Relaxed structures: HgS

Hydrostatic pressure was applied to HgS. The atoms and the lattice relaxed at each pressure.

HgS (P3121), unstable to distortion according to a learned potential, relaxed in optB88-vdW (VASP):
{"group": "P3_121", "cell": {"a": 3.955, "c": 9.729}, "sites": [["Hg", "3a", 0, 0.3555, "2/3"], ["S", "3b", 0, 0.2716, "1/6"]]}

HgS (P3121), unstable to distortion according to a learned potential, relaxed in LAK (VASP):
{"group": "P3_121", "cell": {"a": 4.03, "c": 9.964}, "sites": [["Hg", "3a", 0, 0.367, "2/3"], ["S", "3b", 0, 0.238, "1/6"]]}

HgS (P3121), unstable to distortion according to a learned potential, relaxed in LDA (CP2K):
{"group": "P3_121", "cell": {"a": 3.836, "c": 9.4}, "sites": [["Hg", "3a", 0, 0.3463, "2/3"], ["S", "3b", 0, 0.2952, "1/6"]]}

HgS (P3121), at 1 GPa, relaxed in PBEsol (GPAW):
{"group": "P3_121", "cell": {"a": 3.856, "c": 9.456}, "sites": [["Hg", "3a", 0, 0.3473, "2/3"], ["S", "3b", 0, 0.2935, "1/6"]]}

HgS (P3121), at 1 GPa, relaxed in optB88-vdW (VASP):
{"group": "P3_121", "cell": {"a": 3.934, "c": 9.668}, "sites": [["Hg", "3a", 0, 0.3526, "2/3"], ["S", "3b", 0, 0.2792, "1/6"]]}

HgS (P3121), at 1 GPa, relaxed in LAK (VASP):
{"group": "P3_121", "cell": {"a": 4.006, "c": 9.887}, "sites": [["Hg", "3a", 0, 0.363, "2/3"], ["S", "3b", 0, 0.2476, "1/6"]]}

HgS (P3121), at 1 GPa, relaxed in LDA (CP2K):
{"group": "P3_121", "cell": {"a": 3.819, "c": 9.358}, "sites": [["Hg", "3a", 0, 0.3436, "2/3"], ["S", "3b", 0, 0.3025, "1/6"]]}

HgS (P3121), at 2 GPa, relaxed in PBEsol (GPAW):
{"group": "P3_121", "cell": {"a": 3.839, "c": 9.407}, "sites": [["Hg", "3a", 0, 0.3434, "2/3"], ["S", "3b", 0, 0.3035, "1/6"]]}

HgS (P3121), at 2 GPa, relaxed in optB88-vdW (VASP):
{"group": "P3_121", "cell": {"a": 3.915, "c": 9.613}, "sites": [["Hg", "3a", 0, 0.35, "2/3"], ["S", "3b", 0, 0.2862, "1/6"]]}

HgS (P3121), at 2 GPa, relaxed in LAK (VASP):
{"group": "P3_121", "cell": {"a": 3.984, "c": 9.828}, "sites": [["Hg", "3a", 0, 0.3607, "2/3"], ["S", "3b", 0, 0.2536, "1/6"]]}

HgS (P3121), at 2 GPa, relaxed in LDA (CP2K):
{"group": "P3_121", "cell": {"a": 3.804, "c": 9.32}, "sites": [["Hg", "3a", 0, 0.3403, "2/3"], ["S", "3b", 0, 0.3117, "1/6"]]}

HgS (P3121), at 4 GPa, relaxed in PBEsol (GPAW) (doubtful):
{"group": "P3_121", "cell": {"a": 3.812, "c": 9.318}, "sites": [["Hg", "3a", 0, 0.3352, "2/3"], ["S", "3b", 0, 0.3269, "1/6"]]}

HgS (P3121), at 4 GPa, relaxed in optB88-vdW (VASP):
{"group": "P3_121", "cell": {"a": 3.88, "c": 9.513}, "sites": [["Hg", "3a", 0, 0.3434, "2/3"], ["S", "3b", 0, 0.3037, "1/6"]]}

HgS (P3121), at 4 GPa, relaxed in LAK (VASP):
{"group": "P3_121", "cell": {"a": 3.944, "c": 9.734}, "sites": [["Hg", "3a", 0, 0.3595, "2/3"], ["S", "3b", 0, 0.2624, "1/6"]]}

HgS (P3121), at 4 GPa, relaxed in LDA (CP2K):
{"group": "P3_121", "cell": {"a": 3.777, "c": 9.249}, "sites": [["Hg", "3a", 0, 0.3327, "2/3"], ["S", "3b", 0, 0.3355, "1/6"]]}
